Relaxed structures: AlBAsSb

Biaxial strain was applied to AlBAsSb in the (0001) plane. Positive strain is tensile. Indices refer to the conventional cell of the ordered crystal (R3m). The atoms and the rest of the lattice relaxed, so that the only stress is the imposed one.

AlBAsSb (R3m), relaxed in PBE+D3(BJ) (CP2K):
{"group": "R3m", "cell": {"a": 3.834, "c": 19.729}, "sites": [["Al", "3a", 0, 0, 0.8836], ["As", "3a", 0, 0, 0.0077], ["B", "3a", 0, 0, 0.3716], ["Sb", "3a", 0, 0, 0.4872]]}

AlBAsSb (R3m), -0.75% biaxial strain in the (0001) plane, relaxed in r2SCAN (VASP):
{"group": "R3m", "cell": {"a": 3.841, "c": 19.744}, "sites": [["Al", "3a", 0, 0, 0.1168], ["As", "3a", 0, 0, 0.9928], ["B", "3a", 0, 0, 0.6279], ["Sb", "3a", 0, 0, 0.5125]]}

AlBAsSb (R3m), -0.75% biaxial strain in the (0001) plane, relaxed in PBE (VASP):
{"group": "R3m", "cell": {"a": 3.847, "c": 19.985}, "sites": [["Al", "3a", 0, 0, 0.8839], ["As", "3a", 0, 0, 0.0078], ["B", "3a", 0, 0, 0.3718], ["Sb", "3a", 0, 0, 0.4865]]}

AlBAsSb (R3m), -0.75% biaxial strain in the (0001) plane, relaxed in PBE+D3(BJ) (CP2K):
{"group": "R3m", "cell": {"a": 3.806, "c": 19.825}, "sites": [["Al", "3a", 0, 0, 0.1159], ["As", "3a", 0, 0, 0.9924], ["B", "3a", 0, 0, 0.6284], ["Sb", "3a", 0, 0, 0.5133]]}

AlBAsSb (R3m), +0.75% biaxial strain in the (0001) plane, relaxed in r2SCAN (VASP):
{"group": "R3m", "cell": {"a": 3.899, "c": 19.603}, "sites": [["Al", "3a", 0, 0, 0.8822], ["As", "3a", 0, 0, 0.0072], ["B", "3a", 0, 0, 0.3722], ["Sb", "3a", 0, 0, 0.4884]]}

AlBAsSb (R3m), +0.75% biaxial strain in the (0001) plane, relaxed in PBE (VASP):
{"group": "R3m", "cell": {"a": 3.905, "c": 19.818}, "sites": [["Al", "3a", 0, 0, 0.8829], ["As", "3a", 0, 0, 0.0078], ["B", "3a", 0, 0, 0.3719], ["Sb", "3a", 0, 0, 0.4874]]}

AlBAsSb (R3m), +0.75% biaxial strain in the (0001) plane, relaxed in PBE+D3(BJ) (CP2K):
{"group": "R3m", "cell": {"a": 3.864, "c": 19.642}, "sites": [["Al", "3a", 0, 0, 0.1169], ["As", "3a", 0, 0, 0.9923], ["B", "3a", 0, 0, 0.6284], ["Sb", "3a", 0, 0, 0.5124]]}

AlBAsSb (R3m), +1.5% biaxial strain in the (0001) plane, relaxed in r2SCAN (VASP):
{"group": "R3m", "cell": {"a": 3.928, "c": 19.541}, "sites": [["Al", "3a", 0, 0, 0.1182], ["As", "3a", 0, 0, 0.9928], ["B", "3a", 0, 0, 0.6277], ["Sb", "3a", 0, 0, 0.5112]]}

AlBAsSb (R3m), +1.5% biaxial strain in the (0001) plane, relaxed in PBE (VASP):
{"group": "R3m", "cell": {"a": 3.934, "c": 19.745}, "sites": [["Al", "3a", 0, 0, 0.1176], ["As", "3a", 0, 0, 0.9922], ["B", "3a", 0, 0, 0.6281], ["Sb", "3a", 0, 0, 0.5122]]}

AlBAsSb (R3m), +1.5% biaxial strain in the (0001) plane, relaxed in PBE+D3(BJ) (CP2K):
{"group": "R3m", "cell": {"a": 3.892, "c": 19.567}, "sites": [["Al", "3a", 0, 0, 0.8826], ["As", "3a", 0, 0, 0.0078], ["B", "3a", 0, 0, 0.3716], ["Sb", "3a", 0, 0, 0.4881]]}

AlBAsSb (R3m), +1.5% biaxial strain in the (0001) plane, other dimensions held, relaxed in r2SCAN (VASP):
{"group": "R3m", "cell": {"a": 3.928, "c": 19.671}, "sites": [["Al", "3a", 0, 0, 0.1181], ["As", "3a", 0, 0, 0.9929], ["B", "3a", 0, 0, 0.6276], ["Sb", "3a", 0, 0, 0.5114]]}

AlBAsSb (R3m), +1.5% biaxial strain in the (0001) plane, other dimensions held, relaxed in PBE (VASP):
{"group": "R3m", "cell": {"a": 3.934, "c": 19.904}, "sites": [["Al", "3a", 0, 0, 0.1175], ["As", "3a", 0, 0, 0.9923], ["B", "3a", 0, 0, 0.6279], ["Sb", "3a", 0, 0, 0.5123]]}

AlBAsSb (R3m), +1.5% biaxial strain in the (0001) plane, other dimensions held, relaxed in PBE+D3(BJ) (CP2K):
{"group": "R3m", "cell": {"a": 3.892, "c": 19.726}, "sites": [["Al", "3a", 0, 0, 0.8827], ["As", "3a", 0, 0, 0.0076], ["B", "3a", 0, 0, 0.3718], ["Sb", "3a", 0, 0, 0.4879]]}
